Ba2TiSiO6 (Fm-3m)

This crystal was modelled from Ca2TiSiO6 (Fm-3m) by replacing Ca by Ba.

How was it computed?
r2SCAN: meta-GGA DFT (our DFT code), gave the structure
HSE06: hybrid DFT (our DFT code), at the r2SCAN geometry
MACE-MPA-0+D3(BJ): machine-learned potential, relaxed for itself
r2SCAN+D3(BJ): meta-GGA DFT (our DFT code), relaxed for itself

Computing times, on virtual CPUs of a shared Intel Xeon (Granite Rapids) server
Method | k-points | One run
r2SCAN (our DFT code) | 6×6×6 | 13 s on 1 CPU
r2SCAN (VASP) | 6×6×6 | not given
r2SCAN+D3(BJ) (our DFT code) | 6×6×6 | 14 s on 1 CPU
HSE06 (our DFT code) | 4×4×4 | 1.8 min on 1 CPU
MACE-MPA-0+D3(BJ) | n/a | under 1 s on 1 CPU
One run is the wall time to compute the 10-atom cell from scratch, at fixed geometry with those k-points, plus any analysis of its bands, orbitals and charges, which differs between methods.

A machine-learned potential finds that this structure, once disturbed, distorts and gains at least 88 meV per atom.

Where are the atoms?
The crystal is cubic (Fm-3m). Its primitive cell in POSCAR format:
Ba2TiSiO6
1.0
-2.7473 -2.7473 3.8853
-2.7473 2.7473 3.8853
-5.4946 0 0
O Si Ba Ti
6 1 2 1
Direct
0.7606 0.2394 0.7606
0.2394 0.2394 0.7606
0.7606 0.7606 0.2394
0.7606 0.2394 0.2394
0.2394 0.7606 0.2394
0.2394 0.7606 0.7606
0 0 0
0.75 0.75 0.75
0.25 0.25 0.25
0.5 0.5 0.5

Ti has 6 O at 2.02 Å; Si has 6 O at 1.86 Å.

What does the calculation predict?
Property | r2SCAN | HSE06 | MACE-MPA-0+D3(BJ) | r2SCAN+D3(BJ)
Band gap (eV) | 2.61 | 3.75 | n/a | 2.65
Formation energy (eV/atom) | −3.124 | n/a | −3.083 | −3.189
Volume per atom (Å³) | 11.73 | n/a | 11.83 | 11.62
Bulk modulus (GPa) | n/a | n/a | 195 | 199
Shear modulus (GPa) | n/a | n/a | 124 | 131
Debye temperature from elasticity (K) | n/a | n/a | 643 | 658

In r2SCAN the gap is direct; the valence edge is mainly O p; the conduction edge is mainly Ti d.

What is known of its stability?
At 0 K, r2SCAN+D3(BJ) finds no imaginary vibration at the zone centre.